Relaxed structures: ZrSHCl

One point defect at a time was put into ZrSHCl: Cl-on-S antisite; Cl vacancy; Zr vacancy. The perfect cell has 28 atoms. Its lattice was held, and the atoms relaxed.

ZrSHCl (R3m), relaxed in rev-vdW-DF2 (VASP):
{"group": "R3m", "cell": {"a": 3.495, "c": 19.094}, "sites": [["Cl", "3a", 0, 0, 0.7599], ["H", "3a", 0, 0, 0.3378], ["S", "3a", 0, 0, 0.5825], ["Zr", "3a", 0, 0, 0]]}

A neutral Cl-on-S antisite in ZrSHCl (R3m), 28-atom cell, relaxed in r2SCAN+D3(BJ) (VASP):
{"group": "R3", "cell": {"a": 9.247, "c": 19.136}, "sites": [["Cl", "3a", 0, 0, 0.0986], ["Cl", "3a", 0, 0, 0.2784], ["Cl", "9b", 0.048, 0.8095, 0.7631], ["Cl", "9b", 0.1421, 0.4291, 0.0965], ["H", "3a", 0, 0, 0.5195], ["H", "9b", 0.0471, 0.8128, 0.1875], ["H", "9b", 0.1433, 0.4283, 0.5186], ["S", "9b", 0.049, 0.8106, 0.9407], ["S", "9b", 0.1406, 0.428, 0.2741], ["Zr", "3a", 0, 0, 0.8576], ["Zr", "9b", 0.0449, 0.8076, 0.5247], ["Zr", "9b", 0.1377, 0.4218, 0.8564]]}

A neutral Cl-on-S antisite in ZrSHCl (R3m), 28-atom cell, relaxed in rev-vdW-DF2 (VASP):
{"group": "R3", "cell": {"a": 9.247, "c": 19.094}, "sites": [["Cl", "3a", 0, 0, 0.7212], ["Cl", "3a", 0, 0, 0.902], ["Cl", "9b", 0.0464, 0.2377, 0.5707], ["Cl", "9b", 0.1428, 0.7148, 0.9041], ["H", "3a", 0, 0, 0.4805], ["H", "9b", 0.0487, 0.2384, 0.148], ["H", "9b", 0.146, 0.7138, 0.4792], ["S", "9b", 0.046, 0.2386, 0.3918], ["S", "9b", 0.1439, 0.7156, 0.7252], ["Zr", "3a", 0, 0, 0.1426], ["Zr", "9b", 0.0492, 0.2446, 0.8104], ["Zr", "9b", 0.1411, 0.7118, 0.1422]]}

A neutral Cl vacancy in ZrSHCl (R3m), 28-atom cell, spin-polarized, relaxed in r2SCAN+D3(BJ) (VASP):
{"group": "R3", "cell": {"a": 9.247, "c": 19.136}, "sites": [["Cl", "9b", 0.0511, 0.8115, 0.9079], ["Cl", "9b", 0.1397, 0.4267, 0.2409], ["H", "3a", 0, 0, 0.6614], ["H", "9b", 0.0457, 0.8182, 0.3214], ["H", "9b", 0.1463, 0.429, 0.6633], ["S", "3a", 0, 0, 0.4182], ["S", "9b", 0.0462, 0.8081, 0.0848], ["S", "9b", 0.1449, 0.4308, 0.4171], ["Zr", "3a", 0, 0, 0.0011], ["Zr", "9b", 0.0458, 0.8074, 0.6668], ["Zr", "9b", 0.1409, 0.4263, 0.0036]]}

A neutral Cl vacancy in ZrSHCl (R3m), 28-atom cell, spin-polarized, relaxed in rev-vdW-DF2 (VASP):
{"group": "R3", "cell": {"a": 9.247, "c": 19.094}, "sites": [["Cl", "9b", 0.0457, 0.2396, 0.4262], ["Cl", "9b", 0.1453, 0.7178, 0.7591], ["H", "3a", 0, 0, 0.3385], ["H", "9b", 0.051, 0.2377, 0.003], ["H", "9b", 0.1519, 0.7123, 0.3459], ["S", "3a", 0, 0, 0.5814], ["S", "9b", 0.0472, 0.2356, 0.2489], ["S", "9b", 0.1414, 0.713, 0.581], ["Zr", "3a", 0, 0, 0.9991], ["Zr", "9b", 0.0481, 0.2412, 0.6632], ["Zr", "9b", 0.1403, 0.7119, 0.0002]]}

A neutral Zr vacancy in ZrSHCl (R3m), 28-atom cell, spin-polarized, relaxed in r2SCAN+D3(BJ) (VASP):
{"group": "R3", "cell": {"a": 9.247, "c": 19.136}, "sites": [["Cl", "3a", 0, 0, 0.2256], ["Cl", "9b", 0.0439, 0.8116, 0.9101], ["Cl", "9b", 0.1281, 0.4273, 0.2323], ["H", "3a", 0, 0, 0.6505], ["H", "9b", 0.0528, 0.8172, 0.319], ["H", "9b", 0.1241, 0.1106, 0.0563], ["S", "3a", 0, 0, 0.4112], ["S", "9b", 0.0505, 0.7852, 0.0826], ["S", "9b", 0.1283, 0.4274, 0.4037], ["Zr", "9b", 0.0337, 0.8057, 0.6566], ["Zr", "9b", 0.152, 0.4355, 0.9897]]}

A neutral Zr vacancy in ZrSHCl (R3m), 28-atom cell, spin-polarized, relaxed in rev-vdW-DF2 (VASP):
{"group": "R3", "cell": {"a": 9.247, "c": 19.094}, "sites": [["Cl", "3a", 0, 0, 0.775], ["Cl", "9b", 0.0349, 0.2392, 0.4349], ["Cl", "9b", 0.1458, 0.7106, 0.7571], ["H", "3a", 0, 0, 0.3495], ["H", "9b", 0.0115, 0.8895, 0.9431], ["H", "9b", 0.1498, 0.719, 0.3479], ["S", "3a", 0, 0, 0.5882], ["S", "9b", 0.035, 0.2394, 0.2622], ["S", "9b", 0.1176, 0.7178, 0.5835], ["Zr", "9b", 0.0495, 0.2312, 0.6773], ["Zr", "9b", 0.1394, 0.7013, 0.0104]]}
